Relaxed structures: ScTc2

In ScTc2, one Sc atom in 12 was replaced by Mg or Zr. All runs used one cell of 36 atoms, in which the atoms and the lattice relaxed.

ScTc2 (P63/mmc), relaxed in r2SCAN+SOC:
{"group": "P6_3/mmc", "cell": {"a": 5.217, "c": 8.545}, "sites": [["Sc", "4f", "1/3", "2/3", 0.5627], ["Tc", "2a", 0, 0, 0], ["Tc", "6h", 0.1723, 0.3447, 0.25]]}

ScTc2 (P63/mmc), relaxed in HSE06:
{"group": "P6_3/mmc", "cell": {"a": 5.193, "c": 8.505}, "sites": [["Sc", "4f", "1/3", "2/3", 0.5622], ["Tc", "2a", 0, 0, 0], ["Tc", "6h", 0.1725, 0.345, 0.25]]}

ScTc2 (P63/mmc), relaxed in HSE03:
{"group": "P6_3/mmc", "cell": {"a": 5.195, "c": 8.511}, "sites": [["Sc", "4f", "1/3", "2/3", 0.0622], ["Tc", "2a", 0, 0, 0], ["Tc", "6h", 0.1725, 0.3449, 0.75]]}

Mg substituting for Sc in ScTc2 (P63/mmc), 1 in 12, relaxed in r2SCAN:
{"group": "P31m", "cell": {"a": 9.034, "c": 8.528}, "sites": [["Mg", "1a", 0, 0, 0.9341], ["Sc", "1a", 0, 0, 0.5656], ["Sc", "2b", "1/3", "2/3", 0.5616], ["Sc", "2b", "1/3", "2/3", 0.9375], ["Sc", "3c", 0, 0.3287, 0.0624], ["Sc", "3c", 0, 0.3317, 0.4361], ["Tc", "3c", 0, 0.4805, 0.75], ["Tc", "3c", 0, 0.6662, 0.0003], ["Tc", "3c", 0, 0.6666, 0.5009], ["Tc", "3c", 0, 0.8385, 0.2505], ["Tc", "6d", 0.1684, 0.8313, 0.7504], ["Tc", "6d", 0.1723, 0.6658, 0.2498]]}

Mg substituting for Sc in ScTc2 (P63/mmc), 1 in 12, relaxed in PBEsol:
{"group": "P31m", "cell": {"a": 8.973, "c": 8.466}, "sites": [["Mg", "1a", 0, 0, 0.9344], ["Sc", "1a", 0, 0, 0.5651], ["Sc", "2b", "1/3", "2/3", 0.5619], ["Sc", "2b", "1/3", "2/3", 0.9375], ["Sc", "3c", 0, 0.3291, 0.0623], ["Sc", "3c", 0, 0.332, 0.4363], ["Tc", "3c", 0, 0.4844, 0.75], ["Tc", "3c", 0, 0.666, 0.0004], ["Tc", "3c", 0, 0.6666, 0.5007], ["Tc", "3c", 0, 0.8384, 0.2505], ["Tc", "6d", 0.1672, 0.3365, 0.7504], ["Tc", "6d", 0.172, 0.6659, 0.2498]]}

Mg substituting for Sc in ScTc2 (P63/mmc), 1 in 12, relaxed in r2SCAN+SOC:
{"group": "P31m", "cell": {"a": 9.035, "c": 8.528}, "sites": [["Mg", "1a", 0, 0, 0.9341], ["Sc", "1a", 0, 0, 0.5656], ["Sc", "2b", "1/3", "2/3", 0.5617], ["Sc", "2b", "1/3", "2/3", 0.9375], ["Sc", "3c", 0, 0.3287, 0.0624], ["Sc", "3c", 0, 0.3318, 0.436], ["Tc", "3c", 0, 0.4806, 0.75], ["Tc", "3c", 0, 0.6662, 0.0002], ["Tc", "3c", 0, 0.6667, 0.501], ["Tc", "3c", 0, 0.8384, 0.2505], ["Tc", "6d", 0.1684, 0.8313, 0.7504], ["Tc", "6d", 0.1722, 0.6658, 0.2498]]}

Mg substituting for Sc in ScTc2 (P63/mmc), 1 in 12, relaxed in HSE06:
{"group": "P31m", "cell": {"a": 8.993, "c": 8.503}, "sites": [["Mg", "1a", 0, 0, 0.9344], ["Sc", "1a", 0, 0, 0.566], ["Sc", "2b", "1/3", "2/3", 0.5613], ["Sc", "2b", "1/3", "2/3", 0.9376], ["Sc", "3c", 0, 0.3281, 0.063], ["Sc", "3c", 0, 0.3314, 0.4353], ["Tc", "3c", 0, 0.4724, 0.7502], ["Tc", "3c", 0, 0.6662, 0.9997], ["Tc", "3c", 0, 0.6668, 0.502], ["Tc", "3c", 0, 0.838, 0.2506], ["Tc", "6d", 0.1661, 0.8276, 0.7501], ["Tc", "6d", 0.1724, 0.6656, 0.2498]]}

Mg substituting for Sc in ScTc2 (P63/mmc), 1 in 12, relaxed in HSE03:
{"group": "P31m", "cell": {"a": 8.998, "c": 8.502}, "sites": [["Mg", "1a", 0, 0, 0.9343], ["Sc", "1a", 0, 0, 0.566], ["Sc", "2b", "1/3", "2/3", 0.5613], ["Sc", "2b", "1/3", "2/3", 0.9377], ["Sc", "3c", 0, 0.3281, 0.0627], ["Sc", "3c", 0, 0.3314, 0.4356], ["Tc", "3c", 0, 0.4737, 0.7501], ["Tc", "3c", 0, 0.6662, 0.9999], ["Tc", "3c", 0, 0.6667, 0.5017], ["Tc", "3c", 0, 0.8382, 0.2506], ["Tc", "6d", 0.1664, 0.8282, 0.7501], ["Tc", "6d", 0.1724, 0.6656, 0.2498]]}

Zr substituting for Sc in ScTc2 (P63/mmc), 1 in 12, relaxed in r2SCAN:
{"group": "P31m", "cell": {"a": 9.031, "c": 8.564}, "sites": [["Sc", "1a", 0, 0, 0.5594], ["Sc", "2b", "1/3", "2/3", 0.5628], ["Sc", "2b", "1/3", "2/3", 0.9373], ["Sc", "3c", 0, 0.3344, 0.437], ["Sc", "3c", 0, 0.3363, 0.0634], ["Tc", "3c", 0, 0.502, 0.7501], ["Tc", "3c", 0, 0.6673, 0.5017], ["Tc", "3c", 0, 0.6679, 0.9986], ["Tc", "3c", 0, 0.8383, 0.25], ["Tc", "6d", 0.1554, 0.3309, 0.7498], ["Tc", "6d", 0.172, 0.6669, 0.25], ["Zr", "1a", 0, 0, 0.9392]]}

Zr substituting for Sc in ScTc2 (P63/mmc), 1 in 12, relaxed in PBEsol:
{"group": "P31m", "cell": {"a": 8.971, "c": 8.497}, "sites": [["Sc", "1a", 0, 0, 0.5605], ["Sc", "2b", "1/3", "2/3", 0.563], ["Sc", "2b", "1/3", "2/3", 0.9371], ["Sc", "3c", 0, 0.3339, 0.4371], ["Sc", "3c", 0, 0.3358, 0.0635], ["Tc", "3c", 0, 0.4962, 0.7501], ["Tc", "3c", 0, 0.667, 0.5008], ["Tc", "3c", 0, 0.6678, 0.9994], ["Tc", "3c", 0, 0.8382, 0.25], ["Tc", "6d", 0.1599, 0.3326, 0.7498], ["Tc", "6d", 0.172, 0.6669, 0.2501], ["Zr", "1a", 0, 0, 0.9374]]}

Zr substituting for Sc in ScTc2 (P63/mmc), 1 in 12, relaxed in r2SCAN+SOC:
{"group": "P31m", "cell": {"a": 9.032, "c": 8.565}, "sites": [["Sc", "1a", 0, 0, 0.4405], ["Sc", "2b", "1/3", "2/3", 0.0627], ["Sc", "2b", "1/3", "2/3", 0.4372], ["Sc", "3c", 0, 0.6638, 0.9366], ["Sc", "3c", 0, 0.6657, 0.5631], ["Tc", "3c", 0, 0.1617, 0.75], ["Tc", "3c", 0, 0.3321, 0.0014], ["Tc", "3c", 0, 0.3328, 0.4983], ["Tc", "3c", 0, 0.4988, 0.2499], ["Tc", "6d", 0.1559, 0.8249, 0.2502], ["Tc", "6d", 0.172, 0.505, 0.75], ["Zr", "1a", 0, 0, 0.061]]}

Zr substituting for Sc in ScTc2 (P63/mmc), 1 in 12, relaxed in HSE06:
{"group": "P31m", "cell": {"a": 8.987, "c": 8.55}, "sites": [["Sc", "1a", 0, 0, 0.5575], ["Sc", "2b", "1/3", "2/3", 0.5616], ["Sc", "2b", "1/3", "2/3", 0.9384], ["Sc", "3c", 0, 0.3353, 0.4357], ["Sc", "3c", 0, 0.3376, 0.0646], ["Tc", "3c", 0, 0.5094, 0.7499], ["Tc", "3c", 0, 0.6669, 0.5067], ["Tc", "3c", 0, 0.6681, 0.9937], ["Tc", "3c", 0, 0.8381, 0.2496], ["Tc", "6d", 0.1486, 0.3286, 0.7499], ["Tc", "6d", 0.1707, 0.6675, 0.2501], ["Zr", "1a", 0, 0, 0.9422]]}

Zr substituting for Sc in ScTc2 (P63/mmc), 1 in 12, relaxed in HSE03:
{"group": "P31m", "cell": {"a": 8.992, "c": 8.548}, "sites": [["Sc", "1a", 0, 0, 0.4422], ["Sc", "2b", "1/3", "2/3", 0.0617], ["Sc", "2b", "1/3", "2/3", 0.4383], ["Sc", "3c", 0, 0.6627, 0.9357], ["Sc", "3c", 0, 0.6648, 0.564], ["Tc", "3c", 0, 0.1619, 0.7504], ["Tc", "3c", 0, 0.3319, 0.0054], ["Tc", "3c", 0, 0.333, 0.4942], ["Tc", "3c", 0, 0.4916, 0.2501], ["Tc", "6d", 0.1497, 0.8207, 0.2501], ["Tc", "6d", 0.171, 0.5036, 0.7499], ["Zr", "1a", 0, 0, 0.0581]]}
